Crystal record: Ca3MgC8 (Immm)

This crystal was built from MgC2 (P42/mnm) by replacing 75% of the Mg by Ca in an ordered pattern.

Method
The geometry is from r2SCAN (our DFT code, 500 eV cutoff) under symmetry constraints. Single-point runs followed with the hybrid HSE06 (our DFT code). Values from PBEsol (our DFT code) follow a separate relaxation.

Computing times, on virtual CPUs of a shared AMD EPYC server
Method | k-points | One run
r2SCAN (our DFT code) | 5×5×5 | 45 s on 1 CPU
PBEsol (our DFT code) | 5×5×5 | 25 s on 1 CPU
r2SCAN (our DFT code, second run) | 5×5×5 | 24 s on 1 CPU
MGGAC (VASP) | 5×5×5 | not given
HSE06 (our DFT code) | 3×3×3 | 34 s on 1 CPU
DD-r2SCANH (VASP) | 3×3×3 | not given
One run is the wall time to compute the 12-atom cell from scratch, at fixed geometry with those k-points, plus any analysis of its bands, orbitals and charges, which differs between methods. One run of DD-r2SCANH (VASP) leaves out the run for its permittivity.

A machine-learned potential finds that this structure, once disturbed, distorts and gains at least 54 meV per atom. The formation energy's elemental references include diamond-cubic C.

Structure
data_Ca3MgC8
_symmetry_space_group_name_H-M 'Immm'
_symmetry_Int_Tables_number 71
_cell_length_a 5.937
_cell_length_b 6.258
_cell_length_c 10.426
_cell_angle_alpha 90
_cell_angle_beta 90
_cell_angle_gamma 90
loop_
_atom_site_label
_atom_site_fract_x
_atom_site_fract_y
_atom_site_fract_z
C1 0 0.4002 0.2609
C2 0.1042 0 0.5
C3 0.1058 0 0
Ca1 0 0 0.2512
Ca2 0 0.5 0
Mg1 0.5 0 0

Properties
Property | Method and value
Band gap (eV) | r2SCAN gives 2.23, HSE06 gives 3.17, PBEsol gives 1.65
Formation energy (eV/atom) | r2SCAN gives −0.036, PBEsol gives 0.232
Volume per atom (Å³) | r2SCAN gives 16.14, PBEsol gives 15.77
Harmonic-mean electron mass (m_e) | r2SCAN gives 0.478, PBEsol gives 0.469

In r2SCAN the gap is indirect; the valence edge is mainly C p; the conduction edge is mainly C p and Ca d. The hybrid DD-r2SCANH in the program VASP disagrees on the band gap, giving 4.35 eV.

Stability
At 0 K, r2SCAN finds it unstable, with imaginary vibration at the zone centre (down to 168i cm⁻¹).